MgZn3STe3 (Pm)

The starting structure is that of ZnTe (F-43m), with 1/4 of the Te replaced by S and 1/4 of the Zn replaced by Mg in one ordered arrangement.

Method
We optimised the atoms and lattice with plane-wave PBEsol in VASP, keeping the symmetry. For comparison we relaxed it with the hybrid HSE06 (VASP) and the machine-learned potential MACE-MPA-0.

Computing times, on virtual CPUs of a shared Intel Xeon server
Method | k-points | One run
PBEsol (VASP) | 4×6×4 | not given
r2SCAN (GPAW) | 4×6×4 | 4.8 min on 8 CPUs
TPSSh (VASP) | 2×4×2 | not given
HSE06 (VASP) | 2×4×2 | not given
MACE-MPA-0 | n/a | under 1 s on 1 CPU
One run is the wall time to compute the 8-atom cell from scratch, at fixed geometry with those k-points, plus any analysis of its bands, orbitals and charges, which differs between methods. Semilocal runs correct the energies, forces and stresses of TPSSh (VASP) and HSE06 (VASP) for a coarse k-mesh, and a single run's time leaves them out.

Spin-orbit coupling is left out of the properties listed below, though the crystal holds Te. The formation energy's elemental references include the S8 molecule. The HSE06 k-mesh is coarse, which can put its gap about 0.1 eV off.

Structure
The crystal is monoclinic (Pm). Its primitive cell in extended XYZ format, in Å:
8
Lattice="7.3735 0 0.0474 0 4.2125 0 -2.4132 0 6.8672" pbc="T T T"
Mg 3.459 2.106 5.069
S 1.133 2.106 4.277
Zn 0.147 0 5.081
Zn 1.267 2.106 1.898
Zn 4.971 0 1.765
Te 2.512 0 0.893
Te 5.026 0 4.334
Te 6.22 2.106 0.931

Mg has 1 S at 2.46 and 3 Te at 2.73 to 2.75 Å.

Stability
At 0 K, PBEsol finds no imaginary vibration at the zone centre.

Properties
Band gap (eV): PBEsol gives 0.53, HSE06 gives 1.50
Formation energy (eV/atom): PBEsol gives −0.559, HSE06 gives −0.756, MACE-MPA-0 gives −0.637
Volume per atom (Å³): PBEsol gives 26.72, HSE06 gives 27.54, MACE-MPA-0 gives 28.33
Bulk modulus (GPa): PBEsol gives 50, MACE-MPA-0 gives 44
Harmonic-mean electron mass (m_e): PBEsol gives 0.125, HSE06 gives 0.179
Harmonic-mean hole mass (m_e): PBEsol gives 0.23, HSE06 gives 0.30

In PBEsol the gap is direct; the valence edge is mainly Te p.